Relaxed structures: CaCu6O8

One point defect at a time was put into CaCu6O8: O vacancy; Cu vacancy; H interstitial. The perfect cell has 30 atoms. Its lattice was held, and the atoms relaxed.

CaCu6O8 (Fm-3m), relaxed in r2SCAN:
{"group": "Fm-3m", "cell": {"a": 9.148}, "sites": [["Ca", "4a", 0, 0, 0], ["Cu", "24d", 0, 0.25, 0.25], ["O", "32f", 0.1462, 0.1462, 0.1462]]}

CaCu6O8 (Fm-3m), relaxed in PBEsol:
{"group": "Fm-3m", "cell": {"a": 9.13}, "sites": [["Ca", "4a", 0, 0, 0], ["Cu", "24d", 0, 0.25, 0.25], ["O", "32f", 0.1458, 0.1458, 0.1458]]}

CaCu6O8 (Fm-3m), relaxed in r2SCAN+D4:
{"group": "Fm-3m", "cell": {"a": 9.126}, "sites": [["Ca", "4a", 0, 0, 0], ["Cu", "24d", 0, 0.25, 0.25], ["O", "32f", 0.1461, 0.1461, 0.1461]]}

A neutral O vacancy in CaCu6O8 (Fm-3m), 30-atom cell, relaxed in r2SCAN:
29
Lattice="0 4.574 -4.574 0 4.574 4.574 9.1481 0 0" pbc="T T T"
O 7.822 3.232 -3.222
O 1.337 3.307 -3.237
Cu 0.019 2.312 -2.262
Cu 2.32 4.555 -2.282
Cu 6.891 4.586 -2.274
O 3.333 3.193 -1.381
O 3.185 5.899 -1.368
O 1.337 1.337 -1.267
O 7.822 1.352 -1.342
O 5.941 3.236 -1.338
O 5.904 5.915 -1.343
Cu 2.32 2.292 -0.019
Cu 6.891 2.3 0.011
Ca 4.563 4.564 -0.01
Cu 2.272 6.864 -0.005
Cu 6.831 6.882 0.015
O 7.887 1.335 1.335
O 3.185 3.206 1.324
O 5.904 3.231 1.341
O 3.235 5.908 1.334
O 5.913 5.891 1.317
Cu 4.551 2.273 2.273
Cu 9.12 2.308 2.308
Cu 2.272 4.569 2.29
Cu 6.831 4.589 2.308
Cu 4.617 6.848 2.274
O 1.312 3.199 3.199
O 7.723 3.285 3.285
Ca 9.128 4.55 4.55

A neutral O vacancy in CaCu6O8 (Fm-3m), 30-atom cell, relaxed in PBEsol:
29
Lattice="0 4.5652 -4.5652 0 4.5652 4.5652 9.1304 0 0" pbc="T T T"
O 7.811 3.231 -3.216
O 1.333 3.304 -3.235
Cu 0.021 2.31 -2.255
Cu 2.314 4.545 -2.282
Cu 6.879 4.579 -2.267
O 3.324 3.19 -1.375
O 3.178 5.883 -1.369
O 1.333 1.33 -1.261
O 7.811 1.349 -1.334
O 5.927 3.234 -1.331
O 5.889 5.901 -1.336
Cu 2.314 2.284 -0.02
Cu 6.879 2.298 0.014
Ca 4.55 4.554 -0.011
Cu 2.265 6.848 -0.006
Cu 6.819 6.869 0.018
O 7.878 1.331 1.331
O 3.178 3.197 1.318
O 5.889 3.229 1.335
O 3.229 5.891 1.326
O 5.898 5.876 1.311
Cu 4.544 2.267 2.267
Cu 9.099 2.304 2.304
Cu 2.265 4.56 2.283
Cu 6.819 4.583 2.304
Cu 4.608 6.834 2.269
O 1.306 3.192 3.192
O 7.715 3.283 3.283
Ca 9.115 4.543 4.543

A neutral O vacancy in CaCu6O8 (Fm-3m), 30-atom cell, relaxed in r2SCAN+D4:
29
Lattice="0 4.5628 -4.5628 0 4.5628 4.5628 9.1257 0 0" pbc="T T T"
O 7.803 3.222 -3.216
O 1.333 3.302 -3.229
Cu 0.019 2.306 -2.257
Cu 2.31 4.552 -2.279
Cu 6.874 4.573 -2.27
O 3.318 3.187 -1.376
O 3.178 5.887 -1.362
O 1.333 1.333 -1.261
O 7.803 1.347 -1.341
O 5.925 3.228 -1.335
O 5.89 5.899 -1.34
Cu 2.31 2.284 -0.011
Cu 6.874 2.292 0.01
Ca 4.55 4.553 -0.01
Cu 2.267 6.85 -0.003
Cu 6.815 6.863 0.014
O 7.87 1.33 1.33
O 3.178 3.201 1.324
O 5.89 3.222 1.336
O 3.227 5.895 1.332
O 5.897 5.876 1.314
Cu 4.541 2.269 2.269
Cu 9.107 2.296 2.296
Cu 2.267 4.56 2.287
Cu 6.815 4.576 2.301
Cu 4.602 6.833 2.27
O 1.311 3.192 3.192
O 7.708 3.273 3.273
Ca 9.105 4.537 4.537

A neutral Cu vacancy in CaCu6O8 (Fm-3m), 30-atom cell, relaxed in r2SCAN:
{"group": "Pmmm", "cell": {"a": 6.469, "b": 6.469, "c": 9.148}, "sites": [["Ca", "1a", 0, 0, 0], ["Ca", "1h", 0.5, 0.5, 0.5], ["Cu", "8A", 0.2471, 0.2429, 0.2574], ["Cu", "1b", 0.5, 0, 0], ["Cu", "1d", 0.5, 0, 0.5], ["Cu", "1g", 0, 0.5, 0.5], ["O", "4u", 0, 0.2619, 0.1702], ["O", "4v", 0.5, 0.2092, 0.3557], ["O", "4w", 0.2968, 0, 0.1463], ["O", "4x", 0.2077, 0.5, 0.3535]]}

A neutral Cu vacancy in CaCu6O8 (Fm-3m), 30-atom cell, relaxed in PBEsol:
{"group": "Pmmm", "cell": {"a": 6.456, "b": 6.456, "c": 9.13}, "sites": [["Ca", "1a", 0, 0, 0], ["Ca", "1h", 0.5, 0.5, 0.5], ["Cu", "8A", 0.2471, 0.2429, 0.2576], ["Cu", "1b", 0.5, 0, 0], ["Cu", "1d", 0.5, 0, 0.5], ["Cu", "1g", 0, 0.5, 0.5], ["O", "4u", 0, 0.2625, 0.169], ["O", "4v", 0.5, 0.21, 0.3559], ["O", "4w", 0.2957, 0, 0.1459], ["O", "4x", 0.208, 0.5, 0.3539]]}

A neutral Cu vacancy in CaCu6O8 (Fm-3m), 30-atom cell, relaxed in r2SCAN+D4:
{"group": "Pmmm", "cell": {"a": 6.453, "b": 6.453, "c": 9.126}, "sites": [["Ca", "1a", 0, 0, 0], ["Ca", "1h", 0.5, 0.5, 0.5], ["Cu", "8A", 0.247, 0.2433, 0.257], ["Cu", "1b", 0.5, 0, 0], ["Cu", "1d", 0.5, 0, 0.5], ["Cu", "1g", 0, 0.5, 0.5], ["O", "4u", 0, 0.2635, 0.169], ["O", "4v", 0.5, 0.2093, 0.3555], ["O", "4w", 0.2965, 0, 0.1463], ["O", "4x", 0.2078, 0.5, 0.3535]]}

A neutral H interstitial in CaCu6O8 (Fm-3m), 30-atom cell, relaxed in r2SCAN:
31
Lattice="0 4.574 -4.574 0 4.574 4.574 9.1481 0 0" pbc="T T T"
O 1.321 3.28 -3.237
O 7.808 3.286 -3.243
Cu 4.592 2.331 -2.288
Cu 9.112 2.344 -2.301
Cu 2.295 4.601 -2.292
Cu 6.887 4.587 -2.266
Cu 4.716 6.849 -2.232
O 1.263 1.41 -1.368
O 7.807 1.375 -1.333
O 3.26 3.283 -1.346
O 5.914 3.262 -1.322
O 5.991 5.886 -1.269
O 3.261 5.962 -1.345
Cu 2.25 2.314 -0.088
Ca 0.004 0.041 0.002
Cu 6.873 2.317 0.006
Ca 4.577 4.597 0.02
Cu 2.295 6.909 0.016
Cu 6.887 6.882 0.03
O 1.357 1.396 1.336
O 7.809 1.359 1.344
O 5.951 3.278 1.338
O 3.26 5.963 1.334
O 3.188 3.19 1.427
O 5.914 5.938 1.355
H 2.626 2.608 2.009
Cu 9.131 2.32 2.296
Cu 6.873 4.611 2.3
Cu 2.25 4.705 2.303
O 1.357 3.28 3.221
O 7.809 3.272 3.258

A neutral H interstitial in CaCu6O8 (Fm-3m), 30-atom cell, relaxed in PBEsol:
31
Lattice="0 4.5652 -4.5652 0 4.5652 4.5652 9.1304 0 0" pbc="T T T"
O 1.317 3.279 -3.236
O 7.797 3.284 -3.242
Cu 4.585 2.326 -2.284
Cu 9.096 2.34 -2.298
Cu 2.293 4.59 -2.288
Cu 6.873 4.58 -2.263
Cu 4.706 6.839 -2.232
O 1.259 1.403 -1.36
O 7.796 1.37 -1.328
O 3.259 3.281 -1.34
O 5.9 3.26 -1.316
O 5.971 5.872 -1.264
O 3.256 5.952 -1.344
Cu 2.251 2.311 -0.089
Ca 0.01 0.042 0.001
Cu 6.86 2.313 0.005
Ca 4.564 4.588 0.02
Cu 2.293 6.896 0.017
Cu 6.873 6.871 0.028
O 1.356 1.395 1.334
O 7.799 1.354 1.337
O 5.934 3.276 1.331
O 3.259 5.948 1.327
O 5.9 5.924 1.347
O 3.177 3.178 1.43
H 2.597 2.581 2.027
Cu 9.111 2.318 2.29
Cu 6.86 4.603 2.295
Cu 2.251 4.696 2.297
O 1.356 3.273 3.213
O 7.799 3.271 3.254

A neutral H interstitial in CaCu6O8 (Fm-3m), 30-atom cell, relaxed in r2SCAN+D4:
31
Lattice="0 4.5628 -4.5628 0 4.5628 4.5628 9.1257 0 0" pbc="T T T"
O 1.317 3.272 -3.23
O 7.789 3.278 -3.236
Cu 4.581 2.325 -2.282
Cu 9.09 2.338 -2.296
Cu 2.29 4.59 -2.286
Cu 6.87 4.576 -2.26
Cu 4.704 6.832 -2.227
O 1.259 1.406 -1.364
O 7.788 1.372 -1.329
O 3.253 3.275 -1.343
O 5.899 3.254 -1.318
O 3.254 5.947 -1.341
O 5.975 5.871 -1.265
Cu 2.245 2.309 -0.088
Ca 0.004 0.041 0.002
Cu 6.857 2.311 0.006
Ca 4.565 4.585 0.02
Cu 2.29 6.892 0.015
Cu 6.87 6.865 0.03
O 1.354 1.392 1.332
O 7.79 1.355 1.341
O 5.936 3.271 1.335
O 3.253 5.948 1.33
O 3.181 3.183 1.423
O 5.899 5.923 1.351
H 2.619 2.6 2.005
Cu 9.109 2.315 2.291
Cu 6.857 4.6 2.294
Cu 2.245 4.693 2.297
O 1.354 3.273 3.214
O 7.79 3.265 3.25
